Crystal record: Fe2CoNi (Pmm2)

The starting structure is that of CoFe (Pm-3m), with 1/2 of the Co replaced by Ni in one ordered arrangement.

Method
VASP relaxed the cell in PBEsol, with PBE PAW potentials (Fe, Co, Ni), a 450 eV cutoff, Gaussian smearing of 0.1 eV. That geometry also served for r2SCAN+rVV10 (VASP). A copy was also relaxed with the machine-learned potential SevenNet-0.

Computing times, on virtual CPUs of a shared server
Method | k-points | One run
PBEsol (VASP) | 9×6×4 | 3.5 min on 8 CPUs
r2SCAN+rVV10 (VASP) | 9×6×4 | 14 min on 16 CPUs
SevenNet-0 | n/a | under 1 s on 1 CPU
One run is the wall time to compute the 12-atom cell from scratch, at fixed geometry with those k-points, plus any analysis of its bands, orbitals and charges, which differs between methods.

The density of states is a broadened average over interpolated bands, and can be 20% or more from the value at the Fermi level itself. The spins were started parallel, and another order may lie lower. The k-mesh alone can make changes of about 3% in the density of states, so its trend here is hardly resolved.

Structure
Orthorhombic, Pmm2 (No. 25), with a = 3.487 Å, b = 4.951 Å, c = 7.457 Å
Fe 2g (0, 0.251, 0.999), 2g (0, 0.251, 0.334), 2g (0, 0.250, 2/3)
Co 1d (1/2, 1/2, 0.501), 1c (1/2, 0, 0.832), 1d (1/2, 1/2, 0.834)
Ni 1c (1/2, 0, 0.167), 1d (1/2, 1/2, 0.166), 1c (1/2, 0, 0.499)

Properties
Formation energy (eV/atom): PBEsol gives 0.012, SevenNet-0 gives −0.052
Spin moment per atom (μB): PBEsol gives 1.73, r2SCAN+rVV10 gives 1.96
Volume per atom (Å³): PBEsol gives 10.73, SevenNet-0 gives 11.35
Bulk modulus (GPa): SevenNet-0 gives 153
Density of states within 0.4 eV of E_F (states/eV per atom): PBEsol gives 1.13, r2SCAN+rVV10 gives 0.79

It has no band gap in PBEsol, and the states at the Fermi level are mainly Fe d and Co d.

Stability
At 0 K, SevenNet-0 finds no imaginary vibration in a supercell of 48 atoms.